Computed properties of HgZnSn2P4 (I-4)

This crystal was modelled from CdZnSn2P4 (I-4; itself made from ZnSnP2 by substitution) by replacing Cd by Hg.

The DFT code relaxed the cell in PBE, with the DFT code's soft PAW datasets, plane waves to 420 eV, Gaussian smearing of 0.1 eV. That geometry also served for r2SCAN. A copy was also relaxed with the machine-learned potential MACE-MPA-0.

Computing times, on virtual CPUs of a shared Intel Xeon (Granite Rapids) server
Method | k-points | One run
PBE | 8×8×8 | 3.1 min on 1 CPU
r2SCAN | 8×8×8 | 3.4 min on 1 CPU
MACE-MPA-0 | n/a | under 1 s on 1 CPU
One run is the wall time to compute the 8-atom cell from scratch, at fixed geometry with those k-points, plus any analysis of its bands, orbitals and charges, which differs between methods.

Spin-orbit coupling is left out of the properties listed below, though the crystal holds Hg. The formation energy's elemental references include orthorhombic P.

The crystal is tetragonal, I-4 (No. 82), with a = 5.831 Å, c = 11.616 Å. Its sites are P 8g (0.237, 0.241, 0.1197); Zn 2a (0, 0, 0); Hg 2d (1/2, 0, 1/4); Sn 2c (0, 1/2, 1/4), 2b (0, 0, 1/2). Zn has 4 P at 2.41 Å; Sn has 4 P at 2.55 to 2.56 Å; Hg has 4 P at 2.57 Å.

At 0 K, MACE-MPA-0 finds no imaginary vibration in a supercell of 64 atoms.

Property | Method and value
Band gap (eV) | PBE gives 0.11, r2SCAN gives 0.47
Formation energy (eV/atom) | PBE gives −0.095, MACE-MPA-0 gives −0.087
Volume per atom (Å³) | PBE gives 24.68, MACE-MPA-0 gives 24.55
Bulk modulus (GPa) | MACE-MPA-0 gives 70
Harmonic-mean electron mass (m_e) | r2SCAN gives 0.041
Harmonic-mean hole mass (m_e) | r2SCAN gives 0.10

The PBE gap is so narrow that the bands may be crossed or inverted.